Trigonal InGa3P2Sb2 from first principles

This crystal was built from InAl3P2Sb2 (R3m; itself made from AlP by substitution) by replacing Al by Ga.

Method
r2SCAN: meta-GGA DFT (our DFT code), gave the structure
PBE: plane-wave DFT (our DFT code), relaxed for itself
SevenNet-0: machine-learned potential, relaxed for itself
LAK: meta-GGA DFT (VASP), at the r2SCAN geometry

Computing times, on virtual CPUs of a shared Intel Xeon (Granite Rapids) server
Method | k-points | One run
r2SCAN (our DFT code) | 10×10×10 | 3.6 min on 4 CPUs
r2SCAN (VASP) | 10×10×10 | not given
PBE (our DFT code) | 10×10×10 | 5 min on 2 CPUs
LAK (VASP) | 10×10×10 | not given
SevenNet-0 | n/a | under 1 s on 1 CPU
One run is the wall time to compute the 8-atom cell from scratch, at fixed geometry with those k-points, plus any analysis of its bands, orbitals and charges, which differs between methods.

The density of states is a broadened average over interpolated bands, and can be 20% or more from the value at the Fermi level itself. The formation energy's elemental references include orthorhombic P.

Structure
data_InGa3P2Sb2
_symmetry_space_group_name_H-M 'R3m'
_symmetry_Int_Tables_number 160
_cell_length_a 4.18
_cell_length_b 4.18
_cell_length_c 40.968
_cell_angle_alpha 90
_cell_angle_beta 90
_cell_angle_gamma 120
loop_
_atom_site_label
_atom_site_fract_x
_atom_site_fract_y
_atom_site_fract_z
Ga1 0 0 0.248
Ga2 0 0 0.507
Ga3 0 0 0.7525
P1 0 0 0.3057
P2 0 0 0.5646
In1 0 0 0.9933
Sb1 0 0 0.8168
Sb2 0 0 0.0623

Properties
Band gap (eV): r2SCAN gives 0.00, PBE gives 0.00, LAK gives 0.11
Formation energy (eV/atom): r2SCAN gives −0.296, PBE gives −0.208, SevenNet-0 gives −0.196
Volume per atom (Å³): r2SCAN gives 25.83, PBE gives 26.72, SevenNet-0 gives 26.67
Bulk modulus (GPa): SevenNet-0 gives 47
Density of states at E_F (states/eV per atom): r2SCAN gives 0.02, PBE gives 0.04

It has no band gap in r2SCAN.

Stability
At 0 K, SevenNet-0 finds no imaginary vibration in a supercell of 32 atoms.